Relaxed structures: PtCu3Sn4

The amount of Zn in PtCu3Sn4 was varied, by putting it in place of one Cu atom (site 3 of 3) in cells of 32 and 16 atoms. In each cell the atoms and the lattice relaxed.

Zn substituting for Cu (site 3 of 3) in PtCu3Sn4 (P2/m), 8.33% Zn, relaxed in PBE:
{"group": "C2/m", "cell": {"a": 10.426, "b": 16.992, "c": 8.895, "beta": 125.86}, "sites": [["Cu", "2d", 0, 0.5, 0.5], ["Cu", "4f", 0.25, 0.25, 0.5], ["Cu", "4g", 0, 0.125, 0], ["Cu", "4g", 0, 0.3716, 0], ["Cu", "4h", 0, 0.2502, 0.5], ["Cu", "4i", 0.2488, 0, 0.5014], ["Pt", "8j", 0.2499, 0.3755, 0.9996], ["Sn", "4i", 0.1946, 0.5, 0.1545], ["Sn", "4i", 0.2055, 0, 0.1666], ["Sn", "8j", 0.0424, 0.3752, 0.3411], ["Sn", "8j", 0.0438, 0.1286, 0.3361], ["Sn", "8j", 0.2078, 0.2496, 0.1666], ["Zn", "2c", 0, 0, 0.5]]}

Zn substituting for Cu (site 3 of 3) in PtCu3Sn4 (P2/m), 16.7% Zn, relaxed in PBE:
{"group": "C2/m", "cell": {"a": 10.421, "b": 8.541, "c": 8.922, "beta": 125.66}, "sites": [["Cu", "2d", 0, 0.5, 0.5], ["Cu", "4g", 0, 0.2458, 0], ["Cu", "4i", 0.2458, 0, 0.4986], ["Pt", "4e", 0.25, 0.25, 0], ["Sn", "4i", 0.1974, 0.5, 0.1553], ["Sn", "4i", 0.2068, 0, 0.1665], ["Sn", "8j", 0.0433, 0.2575, 0.336], ["Zn", "2c", 0, 0, 0.5]]}
